Relaxed structures: ScNi2Si2

In ScNi2Si2, every Si atom was replaced by Ga or Ge. Each began in the structure of ScNi2Si2, and the atoms and the lattice relaxed within its symmetry.

ScNi2Ge2 (I4/mmm), held on the lattice of ScNi2Si2, relaxed in PBEsol (VASP):
{"group": "I4/mmm", "cell": {"a": 3.776, "c": 9.516}, "sites": [["Ge", "4e", 0, 0, 0.3788], ["Ni", "4d", 0, 0.5, 0.25], ["Sc", "2a", 0, 0, 0]]}
